LiNi6P4 (P-6m2)

This crystal was derived from LiCo6P4 (P-6m2) by replacing Co by Ni.

We optimised the atoms and lattice with plane-wave PBE in Quantum ESPRESSO, keeping the symmetry. For comparison we relaxed it with the machine-learned potential SevenNet-0, r2SCAN (VASP) and LDA (VASP).

Computing times, on virtual CPUs of a shared server
Method | k-points | One run
PBE (Quantum ESPRESSO) | 5×5×9 | 2 min on 6 CPUs
LDA (VASP) | 5×5×9 | not given
r2SCAN (VASP) | 5×5×9 | not given
SevenNet-0 | n/a | under 1 s on 1 CPU
One run is the wall time to compute the 11-atom cell from scratch, at fixed geometry with those k-points, plus any analysis of its bands, orbitals and charges, which differs between methods.

The density of states is a broadened average over interpolated bands, and can be 20% or more from the value at the Fermi level itself. The properties listed below are for a state with no moment on Ni. The formation energy's elemental references include orthorhombic P.

The crystal is hexagonal, P-6m2 (No. 187), with a = 6.651 Å, c = 3.406 Å. Its sites are Li 1e (2/3, 1/3, 0); P 3k (0.0255, 0.5127, 1/2), 1a (0, 0, 0); Ni 3k (0.2686, 0.1343, 1/2), 3j (0.2036, 0.4072, 0).

At 0 K, local-orbital PBE in the program SIESTA finds no imaginary vibration at the zone centre.

Property | PBE | SevenNet-0 | r2SCAN | LDA
Formation energy (eV/atom) | −0.545 | −0.584 | −0.577 | −0.651
Volume per atom (Å³) | 11.86 | 11.83 | 11.53 | 11.17
Bulk modulus (GPa) | n/a | 174 | n/a | n/a
Density of states within 0.4 eV of E_F (states/eV per atom) | 0.53 | n/a | 0.48 | 0.49
Highest phonon at Γ (cm⁻¹) | n/a | 367 | n/a | n/a

It has no band gap in PBE, and the states at the Fermi level are mainly Ni d.